Relaxed structures: IrPt2Ni3Al6

One point defect at a time was put into IrPt2Ni3Al6: Ni vacancy (next to 8 Al, 1 Ir and 5 Ni); Pt vacancy (next to 8 Al, 1 Ni and 5 Pt). The perfect cell has 48 atoms. Its lattice was held, and the atoms relaxed.

IrPt2Ni3Al6 (P4mm), relaxed in r2SCAN (our DFT code):
{"group": "P4mm", "cell": {"a": 2.909, "c": 18.346}, "sites": [["Al", "1b", 0.5, 0.5, 0.0887], ["Al", "1b", 0.5, 0.5, 0.272], ["Al", "1b", 0.5, 0.5, 0.4252], ["Al", "1b", 0.5, 0.5, 0.5788], ["Al", "1b", 0.5, 0.5, 0.7322], ["Al", "1b", 0.5, 0.5, 0.903], ["Ir", "1a", 0, 0, 0.8178], ["Ni", "1a", 0, 0, 0.3483], ["Ni", "1a", 0, 0, 0.5022], ["Ni", "1a", 0, 0, 0.6551], ["Pt", "1a", 0, 0, 0.1808], ["Pt", "1a", 0, 0, 0.9958]]}

IrPt2Ni3Al6 (P4mm), relaxed in PBEsol (our DFT code):
{"group": "P4mm", "cell": {"a": 2.903, "c": 18.35}, "sites": [["Al", "1b", 0.5, 0.5, 0.0887], ["Al", "1b", 0.5, 0.5, 0.2718], ["Al", "1b", 0.5, 0.5, 0.4251], ["Al", "1b", 0.5, 0.5, 0.5787], ["Al", "1b", 0.5, 0.5, 0.7323], ["Al", "1b", 0.5, 0.5, 0.9034], ["Ir", "1a", 0, 0, 0.8181], ["Ni", "1a", 0, 0, 0.3481], ["Ni", "1a", 0, 0, 0.502], ["Ni", "1a", 0, 0, 0.6551], ["Pt", "1a", 0, 0, 0.1806], ["Pt", "1a", 0, 0, 0.9961]]}

IrPt2Ni3Al6 (P4mm), relaxed in SG4 (VASP):
{"group": "P4mm", "cell": {"a": 2.904, "c": 18.342}, "sites": [["Al", "1b", 0.5, 0.5, 0.0886], ["Al", "1b", 0.5, 0.5, 0.2713], ["Al", "1b", 0.5, 0.5, 0.4249], ["Al", "1b", 0.5, 0.5, 0.5788], ["Al", "1b", 0.5, 0.5, 0.7327], ["Al", "1b", 0.5, 0.5, 0.9037], ["Ir", "1a", 0, 0, 0.8184], ["Ni", "1a", 0, 0, 0.3478], ["Ni", "1a", 0, 0, 0.502], ["Ni", "1a", 0, 0, 0.6554], ["Pt", "1a", 0, 0, 0.1804], ["Pt", "1a", 0, 0, 0.9961]]}

A neutral Ni vacancy (next to 8 Al, 1 Ir and 5 Ni) in IrPt2Ni3Al6 (P4mm), 48-atom cell, relaxed in r2SCAN (our DFT code):
{"group": "I4mm", "cell": {"a": 5.817, "c": 36.693}, "sites": [["Al", "8c", 0.2433, 0.2433, 0.2097], ["Al", "8c", 0.2444, 0.2444, 0.135], ["Al", "8c", 0.2482, 0.2482, 0.7865], ["Al", "8c", 0.2484, 0.2484, 0.5497], ["Al", "8c", 0.2491, 0.2491, 0.3632], ["Al", "8c", 0.2493, 0.2493, 0.956], ["Ir", "2a", 0, 0, 0.0911], ["Ir", "2a", 0, 0, 0.5932], ["Ir", "4b", 0, 0.5, 0.0927], ["Ni", "2a", 0, 0, 0.2501], ["Ni", "2a", 0, 0, 0.324], ["Ni", "2a", 0, 0, 0.6726], ["Ni", "2a", 0, 0, 0.747], ["Ni", "2a", 0, 0, 0.8247], ["Ni", "4b", 0, 0.5, 0.1728], ["Ni", "4b", 0, 0.5, 0.2478], ["Ni", "4b", 0, 0.5, 0.3248], ["Pt", "2a", 0, 0, 0.0078], ["Pt", "2a", 0, 0, 0.4143], ["Pt", "2a", 0, 0, 0.5072], ["Pt", "2a", 0, 0, 0.9136], ["Pt", "4b", 0, 0.5, 0.4046], ["Pt", "4b", 0, 0.5, 0.4984]]}

A neutral Ni vacancy (next to 8 Al, 1 Ir and 5 Ni) in IrPt2Ni3Al6 (P4mm), 48-atom cell, relaxed in PBEsol (our DFT code):
{"group": "I4mm", "cell": {"a": 5.806, "c": 36.7}, "sites": [["Al", "8c", 0.2432, 0.2432, 0.2097], ["Al", "8c", 0.2442, 0.2442, 0.1349], ["Al", "8c", 0.2477, 0.2477, 0.5494], ["Al", "8c", 0.2478, 0.2478, 0.7866], ["Al", "8c", 0.2481, 0.2481, 0.3635], ["Al", "8c", 0.2481, 0.2481, 0.956], ["Ir", "2a", 0, 0, 0.0907], ["Ir", "2a", 0, 0, 0.593], ["Ir", "4b", 0, 0.5, 0.0924], ["Ni", "2a", 0, 0, 0.2502], ["Ni", "2a", 0, 0, 0.3239], ["Ni", "2a", 0, 0, 0.6726], ["Ni", "2a", 0, 0, 0.747], ["Ni", "2a", 0, 0, 0.8254], ["Ni", "4b", 0, 0.5, 0.1727], ["Ni", "4b", 0, 0.5, 0.2479], ["Ni", "4b", 0, 0.5, 0.3251], ["Pt", "2a", 0, 0, 0.0073], ["Pt", "2a", 0, 0, 0.4147], ["Pt", "2a", 0, 0, 0.5057], ["Pt", "2a", 0, 0, 0.9126], ["Pt", "4b", 0, 0.5, 0.4054], ["Pt", "4b", 0, 0.5, 0.499]]}

A neutral Ni vacancy (next to 8 Al, 1 Ir and 5 Ni) in IrPt2Ni3Al6 (P4mm), 48-atom cell, relaxed in SG4 (VASP):
{"group": "I4mm", "cell": {"a": 5.807, "c": 36.684}, "sites": [["Al", "8c", 0.2429, 0.2429, 0.2095], ["Al", "8c", 0.2437, 0.2437, 0.1346], ["Al", "8c", 0.2459, 0.2459, 0.9561], ["Al", "8c", 0.2464, 0.2464, 0.549], ["Al", "8c", 0.2465, 0.2465, 0.3639], ["Al", "8c", 0.2474, 0.2474, 0.7868], ["Ir", "2a", 0, 0, 0.0901], ["Ir", "2a", 0, 0, 0.5928], ["Ir", "4b", 0, 0.5, 0.092], ["Ni", "2a", 0, 0, 0.2503], ["Ni", "2a", 0, 0, 0.3239], ["Ni", "2a", 0, 0, 0.6724], ["Ni", "2a", 0, 0, 0.7471], ["Ni", "2a", 0, 0, 0.8263], ["Ni", "4b", 0, 0.5, 0.1724], ["Ni", "4b", 0, 0.5, 0.2479], ["Ni", "4b", 0, 0.5, 0.3254], ["Pt", "2a", 0, 0, 0.0068], ["Pt", "2a", 0, 0, 0.4154], ["Pt", "2a", 0, 0, 0.5032], ["Pt", "2a", 0, 0, 0.911], ["Pt", "4b", 0, 0.5, 0.0001], ["Pt", "4b", 0, 0.5, 0.4065]]}

A neutral Pt vacancy (next to 8 Al, 1 Ni and 5 Pt) in IrPt2Ni3Al6 (P4mm), 48-atom cell, relaxed in r2SCAN (our DFT code):
{"group": "I4mm", "cell": {"a": 5.817, "c": 36.693}, "sites": [["Al", "8c", 0.241, 0.241, 0.3656], ["Al", "8c", 0.2458, 0.2458, 0.4527], ["Al", "8c", 0.2479, 0.2479, 0.7884], ["Al", "8c", 0.2481, 0.2481, 0.0481], ["Al", "8c", 0.2494, 0.2494, 0.634], ["Al", "8c", 0.2497, 0.2497, 0.2113], ["Ir", "2a", 0, 0, 0.0919], ["Ir", "2a", 0, 0, 0.5907], ["Ir", "4b", 0, 0.5, 0.0915], ["Ni", "2a", 0, 0, 0.1732], ["Ni", "2a", 0, 0, 0.2503], ["Ni", "2a", 0, 0, 0.3257], ["Ni", "2a", 0, 0, 0.6729], ["Ni", "2a", 0, 0, 0.7493], ["Ni", "2a", 0, 0, 0.8281], ["Ni", "4b", 0, 0.5, 0.1726], ["Ni", "4b", 0, 0.5, 0.2501], ["Ni", "4b", 0, 0.5, 0.3272], ["Pt", "2a", 0, 0, 0.4939], ["Pt", "2a", 0, 0, 0.9062], ["Pt", "2a", 0, 0, 0.9936], ["Pt", "4b", 0, 0.5, 0.0068], ["Pt", "4b", 0, 0.5, 0.4089]]}

A neutral Pt vacancy (next to 8 Al, 1 Ni and 5 Pt) in IrPt2Ni3Al6 (P4mm), 48-atom cell, relaxed in PBEsol (our DFT code):
{"group": "I4mm", "cell": {"a": 5.806, "c": 36.7}, "sites": [["Al", "8c", 0.2406, 0.2406, 0.3659], ["Al", "8c", 0.2449, 0.2449, 0.4529], ["Al", "8c", 0.2476, 0.2476, 0.7885], ["Al", "8c", 0.2479, 0.2479, 0.0477], ["Al", "8c", 0.2493, 0.2493, 0.6338], ["Al", "8c", 0.2495, 0.2495, 0.2113], ["Ir", "2a", 0, 0, 0.0916], ["Ir", "2a", 0, 0, 0.5904], ["Ir", "4b", 0, 0.5, 0.0911], ["Ni", "2a", 0, 0, 0.173], ["Ni", "2a", 0, 0, 0.2505], ["Ni", "2a", 0, 0, 0.3257], ["Ni", "2a", 0, 0, 0.6728], ["Ni", "2a", 0, 0, 0.7492], ["Ni", "2a", 0, 0, 0.8285], ["Ni", "4b", 0, 0.5, 0.1725], ["Ni", "4b", 0, 0.5, 0.2501], ["Ni", "4b", 0, 0.5, 0.3274], ["Pt", "2a", 0, 0, 0.495], ["Pt", "2a", 0, 0, 0.9068], ["Pt", "2a", 0, 0, 0.9939], ["Pt", "4b", 0, 0.5, 0.006], ["Pt", "4b", 0, 0.5, 0.4091]]}

A neutral Pt vacancy (next to 8 Al, 1 Ni and 5 Pt) in IrPt2Ni3Al6 (P4mm), 48-atom cell, relaxed in SG4 (VASP):
{"group": "I4mm", "cell": {"a": 5.807, "c": 36.684}, "sites": [["Al", "8c", 0.2402, 0.2402, 0.3664], ["Al", "8c", 0.2439, 0.2439, 0.453], ["Al", "8c", 0.2473, 0.2473, 0.0473], ["Al", "8c", 0.2475, 0.2475, 0.7887], ["Al", "8c", 0.2491, 0.2491, 0.6335], ["Al", "8c", 0.2495, 0.2495, 0.2112], ["Ir", "2a", 0, 0, 0.0914], ["Ir", "2a", 0, 0, 0.5898], ["Ir", "4b", 0, 0.5, 0.0907], ["Ni", "2a", 0, 0, 0.1727], ["Ni", "2a", 0, 0, 0.2505], ["Ni", "2a", 0, 0, 0.3259], ["Ni", "2a", 0, 0, 0.6726], ["Ni", "2a", 0, 0, 0.7493], ["Ni", "2a", 0, 0, 0.829], ["Ni", "4b", 0, 0.5, 0.1723], ["Ni", "4b", 0, 0.5, 0.2502], ["Ni", "4b", 0, 0.5, 0.3277], ["Pt", "2a", 0, 0, 0.4962], ["Pt", "2a", 0, 0, 0.9075], ["Pt", "2a", 0, 0, 0.9941], ["Pt", "4b", 0, 0.5, 0.0053], ["Pt", "4b", 0, 0.5, 0.4094]]}
